Relaxed structures: ZrSn2Se6

Sheets with different numbers of (0001) layers were taken from layered ZrSn2Se6, stacked as in the bulk. Each sheet stands free in vacuum, and its atoms and in-plane lattice relaxed.

A sheet of ZrSn2Se6 (R-3), 1 layer, relaxed in HSE06+D3 (VASP):
9
Lattice="6.615 0 0 -3.3075 5.7287 0 0 0 16.1941" pbc="T T F"
Se 2.198 0.013 6.529
Se 5.505 1.897 6.529
Se 2.22 3.819 6.529
Sn 0 0 8.097
Sn 3.307 1.91 8.097
Zr 0 3.819 8.097
Se 4.417 0.013 9.665
Se 1.11 1.897 9.665
Se 4.395 3.819 9.665

A sheet of ZrSn2Se6 (R-3), 1 layer, relaxed in rVV10 (our DFT code):
9
Lattice="6.7474 0 0 -3.3737 5.8434 0 0 0 16.1941" pbc="T T F"
Se -1.119 1.957 6.487
Se 2.238 3.896 6.487
Se -1.119 5.834 6.487
Sn 0 0 8.097
Sn 3.374 1.948 8.097
Zr 0 3.896 8.097
Se 1.119 1.958 9.707
Se -2.238 3.896 9.707
Se 1.119 5.834 9.707

A sheet of ZrSn2Se6 (R-3), 1 layer, relaxed in r2SCAN+D3(BJ) (our DFT code):
9
Lattice="6.6324 0 0 -3.3162 5.7439 0 0 0 16.1941" pbc="T T F"
Se 2.204 0.011 6.523
Se 5.521 1.904 6.523
Se 2.224 3.829 6.523
Sn 0 0 8.097
Sn 3.316 1.915 8.097
Zr 0 3.829 8.097
Se 4.428 0.011 9.672
Se 1.112 1.904 9.672
Se 4.409 3.829 9.672

A sheet of ZrSn2Se6 (R-3), 2 layers, relaxed in HSE06+D3 (VASP):
18
Lattice="6.6133 0 0 -3.3067 5.7273 0 0 0 22.2211" pbc="T T F"
Se 2.199 0.013 6.323
Se 5.503 1.898 6.323
Se 2.218 3.816 6.323
Sn 0 0 7.888
Sn 3.307 1.909 7.892
Zr 0 3.818 7.895
Se 4.419 0.012 9.457
Se 1.108 1.894 9.457
Se 4.393 3.821 9.457
Se -1.108 1.924 12.764
Se 2.194 3.806 12.764
Se -1.087 5.725 12.764
Zr 0 0 14.326
Sn 3.307 1.909 14.329
Sn 0 3.818 14.333
Se 4.395 0.002 15.898
Se 1.111 1.92 15.898
Se 4.414 3.805 15.898

A sheet of ZrSn2Se6 (R-3), 2 layers, relaxed in rVV10 (our DFT code) (doubtful: the cells may differ in a second way, such as a distortion that only some of them made, so their differences needn't come from the stated change):
18
Lattice="6.7764 0 0 -3.3882 5.8685 0 0 0 22.2211" pbc="T T F"
Se 2.229 0.054 6.458
Se 5.615 1.903 6.458
Se 2.321 3.911 6.458
Zr 0 3.912 7.745
Sn 0 0 8.195
Sn 3.388 1.956 8.196
Se 1.073 2.048 9.66
Se -2.151 3.915 9.66
Se 1.078 5.774 9.66
Se -1.073 1.864 12.561
Se 2.31 4.007 12.561
Se -1.237 5.866 12.561
Sn 3.388 1.956 14.025
Sn 0 3.912 14.026
Zr 0 0 14.476
Se 4.456 0.001 15.763
Se 1.161 2.009 15.763
Se 4.548 3.858 15.763

A sheet of ZrSn2Se6 (R-3), 2 layers, relaxed in r2SCAN+D3(BJ) (our DFT code):
18
Lattice="6.6339 0 0 -3.3169 5.7451 0 0 0 22.2211" pbc="T T F"
Se 2.191 0.041 6.396
Se 5.503 1.877 6.396
Se 2.257 3.827 6.396
Zr 0 3.83 7.846
Sn 0 0 8.018
Sn 3.317 1.915 8.025
Se 1.091 1.933 9.541
Se -2.188 3.834 9.541
Se 1.097 5.723 9.541
Se -1.091 1.897 12.68
Se 2.22 3.852 12.68
Se -1.129 5.741 12.68
Sn 3.317 1.915 14.196
Sn 0 3.83 14.203
Zr 0 0 14.375
Se 4.377 0.003 15.825
Se 1.131 1.953 15.825
Se 4.443 3.789 15.825

A sheet of ZrSn2Se6 (R-3), 3 layers, relaxed in HSE06+D3 (VASP):
27
Lattice="6.6139 0 0 -3.307 5.7278 0 0 0 28.248" pbc="T T F"
Se 2.19 0.028 6.18
Se 5.494 1.882 6.18
Se 2.237 3.817 6.18
Zr 0 3.819 7.684
Sn 0 0 7.771
Sn 3.307 1.909 7.776
Se 1.098 1.911 9.311
Se -2.201 3.821 9.311
Se 1.103 5.723 9.311
Se -1.105 1.923 12.56
Se 2.194 3.809 12.56
Se -1.088 5.723 12.56
Zr 0 0 14.124
Sn 3.307 1.909 14.119
Sn 0 3.819 14.129
Se 4.395 0.004 15.688
Se 1.113 1.919 15.688
Se 4.412 3.804 15.688
Se 2.204 0.005 18.938
Se 5.508 1.907 18.938
Se 2.209 3.817 18.938
Sn 0 0 20.477
Sn 0 3.819 20.472
Zr 3.307 1.909 20.564
Se 1.07 1.911 22.068
Se -2.187 3.845 22.068
Se 1.117 5.699 22.068

A sheet of ZrSn2Se6 (R-3), 3 layers, relaxed in rVV10 (our DFT code) (doubtful: the cells may differ in a second way, such as a distortion that only some of them made, so their differences needn't come from the stated change):
27
Lattice="6.7861 0 0 -3.3931 5.877 0 0 0 28.248" pbc="T T F"
Se 2.239 0.054 6.439
Se 5.62 1.912 6.439
Se 2.32 3.911 6.439
Zr 0 3.918 7.733
Sn 0 0 8.161
Sn 3.393 1.959 8.18
Se 1.07 2.045 9.638
Se -2.157 3.928 9.638
Se 1.087 5.782 9.638
Se -1.115 1.937 12.518
Se 2.273 3.943 12.518
Se -1.158 5.874 12.518
Zr 0 0 14.124
Sn 3.393 1.959 14.125
Sn 0 3.918 14.124
Se 4.551 0.003 15.73
Se 1.12 1.934 15.73
Se 4.508 3.94 15.73
Se 2.306 0.095 18.61
Se 5.551 1.949 18.61
Se 2.323 3.832 18.61
Sn 0 0 20.087
Sn 0 3.918 20.068
Zr 3.393 1.959 20.515
Se 1.073 1.966 21.809
Se -2.227 3.965 21.809
Se 1.154 5.823 21.809

A sheet of ZrSn2Se6 (R-3), 3 layers, relaxed in r2SCAN+D3(BJ) (our DFT code):
27
Lattice="6.6331 0 0 -3.3166 5.7444 0 0 0 28.248" pbc="T T F"
Se 2.192 0.039 6.281
Se 5.503 1.879 6.281
Se 2.254 3.826 6.281
Zr 0 3.83 7.74
Sn 0 0 7.898
Sn 3.317 1.915 7.907
Se 1.091 1.93 9.426
Se -2.191 3.834 9.426
Se 1.099 5.724 9.426
Se -1.105 1.927 12.551
Se 2.2 3.824 12.551
Se -1.095 5.738 12.551
Zr 0 0 14.124
Sn 3.317 1.915 14.117
Sn 0 3.83 14.131
Se 4.411 0.007 15.697
Se 1.117 1.921 15.697
Se 4.422 3.817 15.697
Se 2.217 0.02 18.822
Se 5.507 1.91 18.822
Se 2.225 3.814 18.822
Sn 0 3.83 20.341
Sn 0 0 20.351
Zr 3.317 1.915 20.508
Se 1.063 1.918 21.967
Se -2.187 3.865 21.967
Se 1.124 5.706 21.967
